Computed properties of PbSnHgSe3 (Imm2)

PbSnHgSe3 was derived from PbSnZnSe3 (Imm2; itself made from PbSe by substitution) by replacing Zn by Hg.

VASP relaxed the cell in r2SCAN, with PBE PAW potentials (Se, Sn_d, Hg, Pb_d), a 450 eV cutoff, Gaussian smearing of 0.1 eV. A copy was also relaxed with PBEsol (VASP) and the machine-learned potential SevenNet-0.

Computing times, on virtual CPUs of a shared Intel Xeon server
Method | k-points | One run
r2SCAN (VASP) | 9×9×9 | not given
r2SCAN (GPAW) | 9×9×9 | 6.3 min on 8 CPUs
PBEsol (VASP) | 9×9×9 | not given
r2SCAN-L (VASP) | 9×9×9 | not given
HSE06 (VASP) | 8×8×8 | not given
SevenNet-0 | n/a | under 1 s on 1 CPU
One run is the wall time to compute the 6-atom cell from scratch, at fixed geometry with those k-points, plus any analysis of its bands, orbitals and charges, which differs between methods. HSE06 (VASP) takes its exact exchange from every second k-point along each axis.

A machine-learned potential finds that this structure, once disturbed, distorts and gains at least 34 meV per atom. The density of states is a broadened average over interpolated bands, and can be 20% or more from the value at the Fermi level itself.

The crystal is orthorhombic (Imm2). Its primitive cell in fractional coordinates:
a, b, c = 4.222, 6.055, 7.296 Å; α, β, γ = 114.51°, 106.82°, 90°
Hg 0.3267 0.3267 0.6534
Se 0.9918 0.4918 0.9835
Se 0.6758 0.1758 0.3516
Se 0.3436 0.8436 0.6872
Sn 0.9979 0.9979 0.9958
Pb 0.6643 0.6643 0.3285

At 0 K, SevenNet-0 finds it unstable, with imaginary vibration at the zone centre (down to 55i cm⁻¹).

Method | Formation energy (eV/atom) | Volume per atom (Å³) | Density of states at E_F (states/eV per atom)
r2SCAN | −0.384 | 26.82 | 0.19
PBEsol | −0.346 | 25.83 | 0.24
SevenNet-0 | −0.347 | 27.41 | n/a

It has no band gap in r2SCAN. It has none in HSE06 either.